Relaxed structures: C4H7N3O2

In C4H7N3O2, every O atom was replaced by S, Se or Te. Each began in the structure of C4H7N3O2, and the atoms and the lattice relaxed within its symmetry.

C4H7N3O2 (P21/c), relaxed in HSE06+D3 (VASP):
{"group": "P2_1/c", "cell": {"a": 5.973, "b": 8.342, "c": 11.535, "beta": 94.05}, "sites": [["C", "4e", 0.1067, 0.2252, 0.5949], ["C", "4e", 0.1379, 0.7491, 0.382], ["C", "4e", 0.2264, 0.5829, 0.4113], ["C", "4e", 0.3642, 0.5387, 0.8422], ["H", "4e", 0.1134, 0.0074, 0.8724], ["H", "4e", 0.1252, 0.2382, 0.5023], ["H", "4e", 0.1593, 0.1051, 0.622], ["H", "4e", 0.2103, 0.1864, 0.1429], ["H", "4e", 0.2362, 0.5694, 0.5054], ["H", "4e", 0.3444, 0.6167, 0.0124], ["H", "4e", 0.3926, 0.5659, 0.38], ["N", "4e", 0.1564, 0.7177, 0.7539], ["N", "4e", 0.278, 0.5981, 0.7327], ["N", "4e", 0.2838, 0.6261, 0.9273], ["O", "4e", 0.0519, 0.6999, 0.1805], ["O", "4e", 0.4939, 0.0751, 0.3507]]}

C4H7N3O2 (P21/c), relaxed in rVV10 (our DFT code):
{"group": "P2_1/c", "cell": {"a": 5.915, "b": 8.262, "c": 11.542, "beta": 93.64}, "sites": [["C", "4e", 0.1148, 0.227, 0.5948], ["C", "4e", 0.1346, 0.7467, 0.3822], ["C", "4e", 0.2263, 0.5783, 0.4121], ["C", "4e", 0.3639, 0.5352, 0.8405], ["H", "4e", 0.1121, 0.0144, 0.874], ["H", "4e", 0.1353, 0.241, 0.5017], ["H", "4e", 0.1669, 0.1045, 0.6216], ["H", "4e", 0.2192, 0.1835, 0.1436], ["H", "4e", 0.2367, 0.5653, 0.5069], ["H", "4e", 0.3459, 0.6166, 0.0124], ["H", "4e", 0.3953, 0.5614, 0.38], ["N", "4e", 0.1544, 0.7199, 0.7512], ["N", "4e", 0.2778, 0.596, 0.7296], ["N", "4e", 0.2819, 0.6247, 0.9268], ["O", "4e", 0.0492, 0.6954, 0.177], ["O", "4e", 0.4951, 0.0814, 0.3488]]}

C4H7N3O2 (P21/c), relaxed in r2SCAN+D3(BJ) (our DFT code):
{"group": "P2_1/c", "cell": {"a": 5.908, "b": 8.271, "c": 11.499, "beta": 93.38}, "sites": [["C", "4e", 0.1136, 0.2262, 0.5951], ["C", "4e", 0.1349, 0.7478, 0.3825], ["C", "4e", 0.2242, 0.5803, 0.4119], ["C", "4e", 0.3631, 0.5364, 0.8412], ["H", "4e", 0.1108, 0.0107, 0.8727], ["H", "4e", 0.1356, 0.2403, 0.5024], ["H", "4e", 0.1649, 0.1047, 0.6218], ["H", "4e", 0.2162, 0.1849, 0.1441], ["H", "4e", 0.2313, 0.5666, 0.5063], ["H", "4e", 0.343, 0.6167, 0.0122], ["H", "4e", 0.3932, 0.5635, 0.3808], ["N", "4e", 0.1562, 0.7192, 0.7527], ["N", "4e", 0.2786, 0.5969, 0.7312], ["N", "4e", 0.2806, 0.6251, 0.9272], ["O", "4e", 0.0534, 0.6972, 0.1794], ["O", "4e", 0.4925, 0.079, 0.3495]]}

C4H7N3O2 (P21/c), relaxed in r2SCAN+rVV10 (our DFT code):
{"group": "P2_1/c", "cell": {"a": 5.867, "b": 8.232, "c": 11.437, "beta": 92.96}, "sites": [["C", "4e", 0.118, 0.2258, 0.5954], ["C", "4e", 0.1328, 0.7479, 0.3824], ["C", "4e", 0.223, 0.5797, 0.4119], ["C", "4e", 0.3619, 0.5346, 0.8409], ["H", "4e", 0.1101, 0.0121, 0.8721], ["H", "4e", 0.1423, 0.2398, 0.5022], ["H", "4e", 0.1685, 0.1034, 0.6225], ["H", "4e", 0.2208, 0.185, 0.145], ["H", "4e", 0.2282, 0.5657, 0.5069], ["H", "4e", 0.3419, 0.6167, 0.0128], ["H", "4e", 0.3942, 0.5635, 0.381], ["N", "4e", 0.1559, 0.7189, 0.752], ["N", "4e", 0.2786, 0.6241, 0.9275], ["N", "4e", 0.2786, 0.5957, 0.7303], ["O", "4e", 0.0535, 0.6967, 0.1784], ["O", "4e", 0.4914, 0.0819, 0.3491]]}

C4H7N3S2 (P21/c), relaxed in rVV10 (our DFT code) (doubtful: the cells may differ in a second way, such as a distortion that only some of them made, so their differences needn't come from the stated change):
{"group": "P2_1/c", "cell": {"a": 5.81, "b": 8.573, "c": 13.783, "beta": 90.12}, "sites": [["C", "4e", 0.0807, 0.238, 0.0993], ["C", "4e", 0.1709, 0.7403, 0.3678], ["C", "4e", 0.2889, 0.5843, 0.3853], ["C", "4e", 0.3195, 0.5122, 0.8438], ["H", "4e", 0.0876, 0.215, 0.021], ["H", "4e", 0.1615, 0.1486, 0.6139], ["H", "4e", 0.1732, 0.1462, 0.1388], ["H", "4e", 0.1917, 0.009, 0.8493], ["H", "4e", 0.29, 0.5603, 0.4637], ["H", "4e", 0.407, 0.6407, 0.9683], ["H", "4e", 0.4658, 0.5829, 0.3579], ["N", "4e", 0.1745, 0.7055, 0.7617], ["N", "4e", 0.2452, 0.5471, 0.7565], ["N", "4e", 0.2924, 0.6267, 0.9123], ["S", "4e", 0.2096, 0.6862, 0.1639], ["S", "4e", 0.4212, 0.1748, 0.3754]]}

C4H7N3S2 (P21/c), relaxed in r2SCAN+D3(BJ) (our DFT code) (doubtful: the cells may differ in a second way, such as a distortion that only some of them made, so their differences needn't come from the stated change):
{"group": "P2_1/c", "cell": {"a": 5.814, "b": 8.566, "c": 13.732, "beta": 90.31}, "sites": [["C", "4e", 0.0759, 0.2423, 0.9001], ["C", "4e", 0.1742, 0.7427, 0.6329], ["C", "4e", 0.2883, 0.587, 0.6148], ["C", "4e", 0.3242, 0.5128, 0.1579], ["H", "4e", 0.0839, 0.2188, 0.9781], ["H", "4e", 0.1536, 0.1443, 0.3859], ["H", "4e", 0.1687, 0.152, 0.8607], ["H", "4e", 0.1896, 0.0052, 0.1498], ["H", "4e", 0.2887, 0.5646, 0.5365], ["H", "4e", 0.4101, 0.64, 0.034], ["H", "4e", 0.4638, 0.5836, 0.6427], ["N", "4e", 0.1801, 0.7048, 0.2384], ["N", "4e", 0.2508, 0.5479, 0.2443], ["N", "4e", 0.2961, 0.6257, 0.0891], ["S", "4e", 0.2164, 0.6867, 0.8351], ["S", "4e", 0.4248, 0.1732, 0.6265]]}

C4H7N3S2 (P21/c), relaxed in r2SCAN+rVV10 (our DFT code) (doubtful: the cells may differ in a second way, such as a distortion that only some of them made, so their differences needn't come from the stated change):
{"group": "P2_1/c", "cell": {"a": 5.787, "b": 8.541, "c": 13.693, "beta": 90.09}, "sites": [["C", "4e", 0.0791, 0.2445, 0.9009], ["C", "4e", 0.1715, 0.7433, 0.6327], ["C", "4e", 0.2846, 0.5865, 0.6147], ["C", "4e", 0.3239, 0.5122, 0.1584], ["H", "4e", 0.0858, 0.2208, 0.9792], ["H", "4e", 0.156, 0.1411, 0.3868], ["H", "4e", 0.1743, 0.1544, 0.8614], ["H", "4e", 0.1829, 0.0056, 0.1494], ["H", "4e", 0.2866, 0.5644, 0.536], ["H", "4e", 0.4119, 0.6399, 0.034], ["H", "4e", 0.4603, 0.5818, 0.6432], ["N", "4e", 0.1759, 0.7043, 0.2387], ["N", "4e", 0.2479, 0.5473, 0.2448], ["N", "4e", 0.2964, 0.6251, 0.0892], ["S", "4e", 0.2131, 0.6866, 0.8354], ["S", "4e", 0.4256, 0.1746, 0.6274]]}

C4H7N3Se2 (P21/c), relaxed in rVV10 (our DFT code) (doubtful: the cells may differ in a second way, such as a distortion that only some of them made, so their differences needn't come from the stated change):
{"group": "P2_1/c", "cell": {"a": 6.018, "b": 8.782, "c": 14.157, "beta": 90.29}, "sites": [["C", "4e", 0.0591, 0.2091, 0.0973], ["C", "4e", 0.1771, 0.733, 0.3661], ["C", "4e", 0.3001, 0.5194, 0.8464], ["C", "4e", 0.3177, 0.5894, 0.3754], ["H", "4e", 0.0522, 0.1774, 0.0222], ["H", "4e", 0.1402, 0.1181, 0.138], ["H", "4e", 0.1552, 0.1851, 0.6045], ["H", "4e", 0.2369, 0.0049, 0.8377], ["H", "4e", 0.3302, 0.5583, 0.4506], ["H", "4e", 0.4054, 0.6483, 0.9616], ["H", "4e", 0.4849, 0.605, 0.3467], ["N", "4e", 0.1579, 0.7057, 0.765], ["N", "4e", 0.2264, 0.5527, 0.7619], ["N", "4e", 0.2812, 0.6335, 0.9125], ["Se", "4e", 0.2033, 0.6839, 0.1552], ["Se", "4e", 0.3934, 0.1829, 0.3804]]}

C4H7N3Se2 (P21/c), relaxed in r2SCAN+D3(BJ) (our DFT code) (doubtful: the cells may differ in a second way, such as a distortion that only some of them made, so their differences needn't come from the stated change):
{"group": "P2_1/c", "cell": {"a": 6.02, "b": 8.781, "c": 14.09, "beta": 90.2}, "sites": [["C", "4e", 0.0557, 0.2118, 0.9019], ["C", "4e", 0.1803, 0.7326, 0.6347], ["C", "4e", 0.3055, 0.5229, 0.1558], ["C", "4e", 0.3158, 0.5886, 0.624], ["H", "4e", 0.0512, 0.1814, 0.9769], ["H", "4e", 0.1368, 0.1217, 0.8617], ["H", "4e", 0.1485, 0.1823, 0.3939], ["H", "4e", 0.2331, 0.0049, 0.1603], ["H", "4e", 0.3263, 0.5601, 0.5487], ["H", "4e", 0.4076, 0.65, 0.0407], ["H", "4e", 0.4825, 0.6011, 0.6532], ["N", "4e", 0.1654, 0.7084, 0.2356], ["N", "4e", 0.2332, 0.5566, 0.2396], ["N", "4e", 0.2851, 0.6353, 0.0892], ["Se", "4e", 0.2097, 0.6814, 0.8429], ["Se", "4e", 0.3973, 0.1769, 0.6222]]}

C4H7N3Se2 (P21/c), relaxed in r2SCAN+rVV10 (our DFT code) (doubtful: the cells may differ in a second way, such as a distortion that only some of them made, so their differences needn't come from the stated change):
{"group": "P2_1/c", "cell": {"a": 6.002, "b": 8.772, "c": 14.042, "beta": 90.11}, "sites": [["C", "4e", 0.0558, 0.2109, 0.9023], ["C", "4e", 0.1805, 0.7334, 0.6344], ["C", "4e", 0.3048, 0.5216, 0.1557], ["C", "4e", 0.3186, 0.5901, 0.6239], ["H", "4e", 0.0506, 0.1799, 0.9777], ["H", "4e", 0.136, 0.1203, 0.8616], ["H", "4e", 0.1503, 0.1834, 0.3945], ["H", "4e", 0.2371, 0.004, 0.161], ["H", "4e", 0.3296, 0.5608, 0.5483], ["H", "4e", 0.4074, 0.6481, 0.0398], ["H", "4e", 0.4858, 0.6042, 0.6531], ["N", "4e", 0.1644, 0.7075, 0.2357], ["N", "4e", 0.2323, 0.5556, 0.2398], ["N", "4e", 0.2844, 0.6338, 0.0887], ["Se", "4e", 0.2081, 0.682, 0.8433], ["Se", "4e", 0.3965, 0.1787, 0.6223]]}

C4H7N3Te2 (P21/c), relaxed in rVV10 (our DFT code) (doubtful: the cells may differ in a second way, such as a distortion that only some of them made, so their differences needn't come from the stated change):
{"group": "P2_1/c", "cell": {"a": 6.387, "b": 9.036, "c": 14.58, "beta": 90.5}, "sites": [["C", "4e", 0.0291, 0.6529, 0.6032], ["C", "4e", 0.2329, 0.7192, 0.6405], ["C", "4e", 0.2761, 0.5257, 0.1471], ["C", "4e", 0.4118, 0.6072, 0.6429], ["H", "4e", 0.0273, 0.0655, 0.8508], ["H", "4e", 0.0546, 0.6072, 0.5343], ["H", "4e", 0.0913, 0.2394, 0.9018], ["H", "4e", 0.3702, 0.5124, 0.6862], ["H", "4e", 0.4313, 0.6522, 0.0522], ["H", "4e", 0.4409, 0.5664, 0.573], ["H", "4e", 0.4431, 0.1557, 0.8298], ["N", "4e", 0.1856, 0.7115, 0.2334], ["N", "4e", 0.2123, 0.5583, 0.2293], ["N", "4e", 0.293, 0.6461, 0.0876], ["Te", "4e", 0.2271, 0.6943, 0.8614], ["Te", "4e", 0.3291, 0.1969, 0.6064]]}

C4H7N3Te2 (P21/c), relaxed in r2SCAN+D3(BJ) (our DFT code) (doubtful: the cells may differ in a second way, such as a distortion that only some of them made, so their differences needn't come from the stated change):
{"group": "P2_1/c", "cell": {"a": 6.404, "b": 9.002, "c": 14.818, "beta": 91.62}, "sites": [["C", "4e", 0.0302, 0.6567, 0.6035], ["C", "4e", 0.2305, 0.728, 0.6394], ["C", "4e", 0.2838, 0.5192, 0.1474], ["C", "4e", 0.4134, 0.6208, 0.6415], ["H", "4e", 0.0182, 0.0678, 0.8516], ["H", "4e", 0.0536, 0.6119, 0.5361], ["H", "4e", 0.0934, 0.2398, 0.9005], ["H", "4e", 0.3793, 0.5247, 0.6832], ["H", "4e", 0.4071, 0.6445, 0.0472], ["H", "4e", 0.4416, 0.582, 0.573], ["H", "4e", 0.4447, 0.173, 0.8314], ["N", "4e", 0.1878, 0.7026, 0.2299], ["N", "4e", 0.2268, 0.5508, 0.228], ["N", "4e", 0.2818, 0.637, 0.0877], ["Te", "4e", 0.2224, 0.6969, 0.8514], ["Te", "4e", 0.3509, 0.1993, 0.6074]]}

C4H7N3Te2 (P21/c), relaxed in r2SCAN+rVV10 (our DFT code) (doubtful: the cells may differ in a second way, such as a distortion that only some of them made, so their differences needn't come from the stated change):
{"group": "P2_1/c", "cell": {"a": 6.389, "b": 8.985, "c": 14.731, "beta": 91.49}, "sites": [["C", "4e", 0.0296, 0.6556, 0.6032], ["C", "4e", 0.2303, 0.7266, 0.6395], ["C", "4e", 0.2829, 0.52, 0.1477], ["C", "4e", 0.4133, 0.6189, 0.6417], ["H", "4e", 0.0196, 0.0664, 0.8517], ["H", "4e", 0.0536, 0.6109, 0.5352], ["H", "4e", 0.0942, 0.2393, 0.9009], ["H", "4e", 0.3787, 0.5228, 0.6841], ["H", "4e", 0.41, 0.6453, 0.0475], ["H", "4e", 0.4414, 0.5794, 0.5727], ["H", "4e", 0.444, 0.1712, 0.8312], ["N", "4e", 0.1867, 0.7042, 0.2306], ["N", "4e", 0.225, 0.5521, 0.2288], ["N", "4e", 0.2827, 0.638, 0.0876], ["Te", "4e", 0.2221, 0.6955, 0.853], ["Te", "4e", 0.3484, 0.1994, 0.6078]]}
